Trigonal TiS2O6 from first principles

This crystal was built from ZrSe2O6 (P-3m1) by replacing Se by S, then replacing Zr by Ti.

Structure relaxed by r2SCAN+D3(BJ) in the program VASP. Also run on that structure: the hybrid HSE06+D3(BJ) (VASP). Relaxed separately: rev-vdW-DF2 (VASP).

Computing times, on virtual CPUs of a shared Intel Xeon server
Method | k-points | One run
r2SCAN+D3(BJ) (VASP) | 6×6×5 | not given
rev-vdW-DF2 (VASP) | 6×6×5 | not given
HSE06+D3(BJ) (VASP) | 3×3×3 | not given
DD-RSH-CAM (VASP) | 3×3×3 | not given
RPA@r2SCAN (VASP) | n/a | not given
HSE06+BSE (VASP) | 7×7×6 | not given
PBEsol+DMFT (w2dynamics) | 10×10×8 | 10 min on 8 CPUs
One run is the wall time to compute the 9-atom cell from scratch, at fixed geometry with those k-points, plus any analysis of its bands, orbitals and charges, which differs between methods. One run of DD-RSH-CAM (VASP) leaves out the run for its permittivity. The time of a method with +BSE in its name includes its semilocal bands and screening, but not the run whose gap it borrows. The RPA's time for a cell covers about twenty starts of its program, on the primitive cell and several k-meshes, which count as one run. DMFT's k-points and times are for primitive cells, which can have fewer atoms, and one run covers its bands and all the iterations of its loop.

A machine-learned potential finds that this structure, once disturbed, distorts and gains at least 16 meV per atom. The formation energy's elemental references include the S8 molecule. Optical values are for the mean permittivity over polarisations, from direct transitions, broadened by 0.1 eV or more, and lack excitons, local fields and phonons. They have a k-mesh of their own (10×10×8), which can leave them a few per cent off. For HSE06+D3(BJ) they come from the transitions of r2SCAN+D3(BJ), all moved by the difference between the direct gaps, which can jump by a few tenths of an eV where that gap changes its k-point or its bands. The onset of absorption is not the band gap. In tests on known crystals, it was typically 23% too low in PBEsol and 8% too low in r2SCAN, but 9% too high with the hybrid HSE06.

{"space_group": "P-3m1 (No. 164)", "abc_angstrom": [5.135, 5.135, 5.256], "angles": [90, 90, 120], "sites": [["O", "6i", 0.1771, 0.3543, 0.2137], ["S", "2d", 0.3333, 0.6667, 0.3307], ["Ti", "1a", 0, 0, 0]]}

Property | Method and value
Band gap (eV) | r2SCAN+D3(BJ) gives 2.31, HSE06+D3(BJ) gives 3.31, rev-vdW-DF2 gives 2.03
Formation energy (eV/atom) | r2SCAN+D3(BJ) gives −1.921, rev-vdW-DF2 gives −1.877
Volume per atom (Å³) | r2SCAN+D3(BJ) gives 13.34, rev-vdW-DF2 gives 13.69
Onset of strong absorption (10 per μm), in eV | r2SCAN+D3(BJ) gives 3.12, HSE06+D3(BJ) gives 4.03, rev-vdW-DF2 gives 2.85

In r2SCAN+D3(BJ) the gap is nearly direct; the valence edge is mainly O p; the conduction edge is mainly Ti d. The hybrid DD-RSH-CAM in the program VASP disagrees on the band gap, giving 4.47 eV. TASK in the program GPAW has no result, as it didn't converge within the allowed steps. Dynamical mean-field theory (PBEsol+DMFT in w2dynamics; U = 4.6 eV and J = 0.57 eV on Ti d; a static U of 8 eV on O p and 3 eV on S p) describes the paramagnet at 600 K. Such results depend on U and J, and a gap is typically 0.6 eV off. The paramagnet is an insulator, whose states are 4% Ti d just below the gap and 87% just above. It has a gap of about 2.6 eV and no large unscreened d moment. Excitons were added by the Bethe-Salpeter equation (HSE06+BSE, in VASP), on r2SCAN bands moved rigidly to the gap of HSE06+D3(BJ). In tests, such excitons' binding energies lay 10 to 90% above those of published calculations. The ions are held still. In a polar crystal their screening weakens the real binding, at times severalfold if it is well under 1 eV. HSE06's gap is often 1 to 3 eV too narrow in a wide-gap crystal, and about 1 eV in a thin film, which puts the excitons too low by as much, and an index up to 15% too high. In HSE06+BSE, the lowest direct exciton's binding energy is 0.77 eV and the lowest bright exciton's energy is 2.69 eV. The binding energy counts from the smallest direct gap, and that exciton is dark or weak.

At 0 K, the machine-learned potential SevenNet-l3i5+D3(BJ) finds it unstable against strain. The RPA's numerical error is about 5 meV per atom in a crystal with a clear gap and 15 in one without, or at times three times that, so it doesn't resolve smaller differences. In RPA@r2SCAN (VASP), at the r2SCAN+D3(BJ) geometry, this crystal's formation energy from the elements is −1.747 eV/atom.